Relaxed structures: Hf2VSnSe8

Sheets with different numbers of (100) layers were taken from layered Hf2VSnSe8, stacked as in the bulk. Indices refer to the conventional cell of the ordered crystal (P2/m). Each sheet stands free in vacuum, and its atoms and in-plane lattice relaxed.

Hf2VSnSe8 (P2/m), spin-polarized, not the ground state, relaxed in rVV10:
{"group": "P2/m", "cell": {"a": 6.041, "b": 7.64, "c": 6.513, "beta": 91.06}, "sites": [["Hf", "2k", 0, 0.253, 0.5], ["Se", "2m", 0.2711, 0, 0.6456], ["Se", "2n", 0.2561, 0.5, 0.6849], ["Se", "4o", 0.2542, 0.2709, 0.1626], ["Sn", "1a", 0, 0, 0], ["V", "1b", 0, 0.5, 0]]}

A sheet of Hf2VSnSe8 (P2/m), 1 layer, spin-polarized, not the ground state, relaxed in r2SCAN+D3(BJ):
12
Lattice="7.4799 0 0 0 6.3843 0 0 0 16.2746" pbc="T T F"
Se 0 4.152 6.519
Se 1.97 1.011 6.609
Se 5.51 1.011 6.609
Se 3.74 4.346 6.613
Sn 0 0 8.137
V 3.74 0 8.137
Hf 1.887 3.192 8.137
Hf 5.593 3.192 8.137
Se 3.74 2.038 9.662
Se 1.97 5.373 9.665
Se 5.51 5.373 9.665
Se 0 2.233 9.756

A sheet of Hf2VSnSe8 (P2/m), 1 layer, spin-polarized, not the ground state, relaxed in rVV10:
12
Lattice="7.5879 0 0 0 6.4693 0 0 0 16.2746" pbc="T T F"
Se 0 4.145 6.477
Se 2.045 1.024 6.585
Se 5.543 1.024 6.585
Se 3.794 4.407 6.585
Sn 0 0 8.137
V 3.794 0 8.137
Hf 1.914 3.235 8.137
Hf 5.674 3.235 8.137
Se 3.794 2.063 9.69
Se 2.045 5.445 9.69
Se 5.543 5.445 9.69
Se 0 2.324 9.798

A sheet of Hf2VSnSe8 (P2/m), 2 layers, spin-polarized, not the ground state, relaxed in r2SCAN+D3(BJ):
24
Lattice="7.4768 0 0 0 6.4079 0 0 0 22.3148" pbc="T T F"
Se 0 4.15 6.42
Se 2 0.996 6.578
Se 5.477 0.996 6.578
Se 3.738 4.357 6.558
Hf 1.881 3.251 8.028
Hf 5.596 3.251 8.028
Sn 0 0.024 8.087
V 3.738 0.155 8.205
Se 3.738 2.074 9.643
Se 1.97 5.385 9.605
Se 5.507 5.385 9.605
Se 0 2.249 9.655
Se 1.97 1.132 12.709
Se 5.507 1.132 12.709
Se 0 4.268 12.66
Se 3.738 4.442 12.672
V 3.738 6.362 14.11
Sn 0 0.084 14.228
Hf 1.881 3.265 14.287
Hf 5.596 3.265 14.287
Se 2 5.52 15.736
Se 5.477 5.52 15.736
Se 3.738 2.159 15.757
Se 0 2.367 15.895

A sheet of Hf2VSnSe8 (P2/m), 2 layers, spin-polarized, not the ground state, relaxed in rVV10:
24
Lattice="7.5864 0 0 0 6.5591 0 0 0 22.3148" pbc="T T F"
Se 0 4.118 6.344
Se 3.793 4.394 6.497
Se 2.083 0.95 6.613
Se 5.503 0.95 6.613
Hf 1.899 3.302 7.96
Hf 5.688 3.302 7.96
Sn 0 0.042 8.227
V 3.793 0.243 8.284
Se 2.092 5.451 9.63
Se 5.495 5.451 9.63
Se 3.793 2.128 9.699
Se 0 2.381 9.704
Se 0 4.289 12.611
Se 3.793 4.542 12.616
Se 2.092 1.22 12.685
Se 5.495 1.22 12.685
V 3.793 6.427 14.03
Sn 0 0.069 14.088
Hf 1.899 3.368 14.355
Hf 5.688 3.368 14.355
Se 2.083 5.72 15.702
Se 5.503 5.72 15.702
Se 3.793 2.277 15.817
Se 0 2.552 15.971
